Computed properties of Fe7Co2 (P-3m1)

The starting structure is a calculated one from the Open Quantum Materials Database.

PBEsol: plane-wave DFT (our DFT code), gave the structure
HSE06: hybrid DFT (our DFT code), at the PBEsol geometry
PET-OMat-S: machine-learned potential, relaxed for itself

Computing times, on virtual CPUs of a shared AMD EPYC server
Method | k-points | One run
PBEsol (our DFT code) | 9×9×4 | 50 s on 1 CPU
r2SCAN (our DFT code) | 9×9×4 | 44 s on 1 CPU
HSE06 (our DFT code) | 9×9×4 | 58 s on 12 CPUs
HSE03 (our DFT code) | 9×9×4 | 86 s on 12 CPUs
PET-OMat-S | n/a | under 1 s on 1 CPU
PBEsol+DMFT (w2dynamics) | 10×10×4 | not given
One run is the wall time to compute the 9-atom cell from scratch, at fixed geometry with those k-points, plus any analysis of its bands, orbitals and charges, which differs between methods. DMFT's k-points and times are for primitive cells, which can have fewer atoms, and one run covers its bands and all the iterations of its loop.

HSE06 tends to make a metal's bands too wide and its moments too large, so a GGA is often nearer to measurement. The density of states is a broadened average over interpolated bands, and can be 20% or more from the value at the Fermi level itself. Bulk Fe7Co2 was computed with parallel spins. At its relaxed geometry under PBEsol, the lower of two antiparallel starts ends about 80 meV per magnetic atom higher, and no other order was tried.

The crystal is trigonal, P-3m1 (No. 164), with a = 3.965 Å, c = 7.280 Å. Its sites are Fe 1a (0, 0, 0), 2c (0, 0, 0.332), 2d (1/3, 2/3, 0.111), 2d (1/3, 2/3, 0.446); Co 2d (2/3, 1/3, 0.222).

Formation energy (eV/atom): PBEsol gives −0.011, PET-OMat-S gives −0.030
Spin moment per atom (μB): PBEsol gives 2.28, HSE06 gives 2.54
Volume per atom (Å³): PBEsol gives 11.01, PET-OMat-S gives 11.50
Bulk modulus (GPa): PBEsol gives 212, PET-OMat-S gives 172
Density of states at E_F (states/eV per atom): PBEsol gives 0.65, HSE06 gives 0.37
Shear modulus (GPa): PBEsol gives 107, PET-OMat-S gives 89

It has no band gap in PBEsol, and the states at the Fermi level are mainly Fe d. It has none in HSE06 or HSE03 either. In Quantum ESPRESSO, PBEsol gives a density of states at E_F of 0.53 states/eV per atom. Local-orbital LDA in the program GPAW disagrees on the density of states at E_F, giving 0.86 states/eV per atom. Dynamical mean-field theory (PBEsol+DMFT in w2dynamics; U = 7.3 eV and J = 0.88 eV on Co d; U = 6.6 eV and J = 0.82 eV on Fe d) describes the paramagnet at 600 K. Such results depend on U and J. The paramagnet is a bad metal, in which d electrons of Fe scatter too strongly to form quasiparticles, so it has no mass enhancement. It has unscreened d moments of up to 2.0 μB.

At 0 K, PBEsol finds no imaginary vibration at the zone centre.